Sn3Ge2S10 (P-3m1)

This crystal was built from Sn3Ge2Se10 (P-3m1; itself made from SnSe2 by substitution) by replacing Se by S.

The geometry is from rVV10 (our DFT code, 420 eV cutoff) under symmetry constraints. Single-point runs followed with the hybrid HSE06 (our DFT code). Values from r2SCAN+rVV10 (our DFT code) follow a separate relaxation.

Computing times, on virtual CPUs of a shared AMD EPYC server
Method | k-points | One run
rVV10 (our DFT code) | 10×10×1 | 35 s on 1 CPU
r2SCAN+rVV10 (our DFT code) | 10×10×1 | 17 s on 2 CPUs
HSE06 (our DFT code) | 5×5×1 | 42 s on 2 CPUs
One run is the wall time to compute the 15-atom cell from scratch, at fixed geometry with those k-points, plus any analysis of its bands, orbitals and charges, which differs between methods.

The formation energy's elemental references include the S8 molecule. The geometry comes from the rVV10 functional, which tends to make lattice constants too large, by up to about 3%.

data_Sn3Ge2S10
_symmetry_space_group_name_H-M 'P-3m1'
_symmetry_Int_Tables_number 164
_cell_length_a 3.647
_cell_length_b 3.647
_cell_length_c 29.028
_cell_angle_alpha 90
_cell_angle_beta 90
_cell_angle_gamma 120
loop_
_atom_site_label
_atom_site_fract_x
_atom_site_fract_y
_atom_site_fract_z
Ge1 0 0 0.4051
S1 0.6667 0.3333 0.1533
S2 0.3333 0.6667 0.0524
S3 0.6667 0.3333 0.3577
S4 0.3333 0.6667 0.2581
S5 0.3333 0.6667 0.4524
Sn1 0 0 0
Sn2 0 0 0.2057

Band gap (eV): rVV10 gives 0.40, HSE06 gives 1.21, r2SCAN+rVV10 gives 0.92
Formation energy (eV/atom): rVV10 gives −0.393, r2SCAN+rVV10 gives −0.476
Volume per atom (Å³): rVV10 gives 22.29, r2SCAN+rVV10 gives 21.76
Bulk modulus (GPa): rVV10 gives 38, r2SCAN+rVV10 gives 37

In rVV10 the gap is indirect; the valence edge is mainly S p; the conduction edge is mainly S p and Ge s. BEEF-vdW in the program VASP has no result, as its relaxation didn't settle in 14 steps.

At 0 K, rVV10 finds no imaginary vibration at the zone centre.